Relaxed structures: Bi2O2S

One point defect at a time was put into Bi2O2S: Bi vacancy; Bi interstitial. The perfect cell has 30 atoms. Its lattice was held, and the atoms relaxed.

Bi2O2S (P-3m1), relaxed in PBE+D3(BJ) (CP2K):
{"group": "P-3m1", "cell": {"a": 3.993, "c": 6.815}, "sites": [["Bi", "2d", "1/3", "2/3", 0.7257], ["O", "2d", "1/3", "2/3", 0.3775], ["S", "1a", 0, 0, 0]]}

A neutral Bi vacancy in Bi2O2S (P-3m1), 30-atom cell, relaxed in PBEsol (VASP):
{"group": "P31m", "cell": {"a": 6.827, "c": 13.523}, "sites": [["Bi", "1a", 0, 0, 0.1391], ["Bi", "2b", "1/3", "2/3", 0.1367], ["Bi", "2b", "1/3", "2/3", 0.6367], ["Bi", "3c", 0, 0.3274, 0.854], ["Bi", "3c", 0, 0.3329, 0.3643], ["O", "1a", 0, 0, 0.3112], ["O", "1a", 0, 0, 0.8175], ["O", "2b", "1/3", "2/3", 0.3142], ["O", "2b", "1/3", "2/3", 0.8114], ["O", "3c", 0, 0.333, 0.1935], ["O", "3c", 0, 0.3933, 0.69], ["S", "3c", 0, 0.6605, 0.0045], ["S", "3c", 0, 0.6664, 0.4923]]}

A neutral Bi vacancy in Bi2O2S (P-3m1), 30-atom cell, relaxed in PBE+D3(BJ) (CP2K):
{"group": "P31m", "cell": {"a": 6.916, "c": 13.631}, "sites": [["Bi", "1a", 0, 0, 0.1375], ["Bi", "2b", "1/3", "2/3", 0.1356], ["Bi", "2b", "1/3", "2/3", 0.6369], ["Bi", "3c", 0, 0.3269, 0.8561], ["Bi", "3c", 0, 0.3337, 0.3655], ["O", "1a", 0, 0, 0.3105], ["O", "1a", 0, 0, 0.8173], ["O", "2b", "1/3", "2/3", 0.3128], ["O", "2b", "1/3", "2/3", 0.8137], ["O", "3c", 0, 0.3338, 0.1915], ["O", "3c", 0, 0.3869, 0.6905], ["S", "3c", 0, 0.6614, 0.0045], ["S", "3c", 0, 0.6656, 0.4914]]}

A neutral Bi interstitial in Bi2O2S (P-3m1), 30-atom cell, relaxed in PBEsol (VASP):
31
Lattice="5.9121 3.4134 0 0 -6.8267 0 0 0 -13.5227" pbc="T T T"
Bi 4.132 -2.001 -12.114
Bi 1.423 -0.825 -11.392
Bi 3.675 1.737 -11.434
Bi 0.661 -4.265 -11.153
O 5.678 1.152 -11.036
O 3.372 -0.147 -10.391
O 0.334 -6.575 -9.934
O 1.899 -2.235 -9.742
O 3.72 -4.451 -9.25
O 0.014 -4.228 -9.032
Bi 3.901 -2.208 -8.725
Bi 5.828 1.344 -8.562
Bi 1.841 -5.514 -8.33
S 1.912 -3.222 -6.782
S 3.806 0.047 -6.795
S 5.782 -3.244 -6.685
Bi 3.783 -4.456 -4.924
Bi 1.794 -1.003 -4.922
Bi 5.773 -1.006 -4.947
O 1.794 -5.616 -4.292
O 3.864 -2.166 -4.305
O 5.722 1.313 -4.286
O 3.656 -4.4 -2.67
O 5.775 -0.974 -2.666
O 1.806 -1.132 -2.65
Bi 3.737 -2.2 -2.056
Bi 1.767 -5.529 -1.922
Bi 5.783 1.207 -1.937
S 1.75 -3.352 -0.211
S 5.717 -3.325 -0.183
S 3.752 0.144 -0.197

A neutral Bi interstitial in Bi2O2S (P-3m1), 30-atom cell, relaxed in PBE+D3(BJ) (CP2K):
31
Lattice="5.9892 3.4579 0 0 -6.9158 0 0 0 -13.6309" pbc="T T T"
Bi 4.214 -2.017 -12.207
Bi 1.446 -0.87 -11.525
Bi 3.717 1.778 -11.534
Bi 0.674 -4.333 -11.248
O 5.744 1.162 -11.133
O 3.399 -0.166 -10.497
O 0.38 -6.687 -10.009
O 1.941 -2.363 -9.893
O 3.783 -4.535 -9.302
O 5.982 -0.848 -9.099
Bi 3.934 -2.247 -8.776
Bi 5.903 1.356 -8.635
Bi 1.853 -5.594 -8.362
S 3.86 0.049 -6.86
S 1.942 -3.253 -6.828
S 5.85 -3.287 -6.747
Bi 3.83 -4.507 -4.969
Bi 1.814 -1.004 -4.964
Bi 5.844 -1.003 -4.992
O 1.822 -5.668 -4.332
O 3.9 -2.178 -4.339
O 5.8 1.327 -4.322
O 3.717 -4.442 -2.683
O 1.833 -1.111 -2.662
O 5.827 -0.985 -2.681
Bi 3.784 -2.211 -2.06
Bi 1.786 -5.592 -1.909
Bi 5.845 1.235 -1.916
S 1.751 -3.386 -0.192
S 5.824 -3.364 -0.189
S 3.8 0.198 -0.208
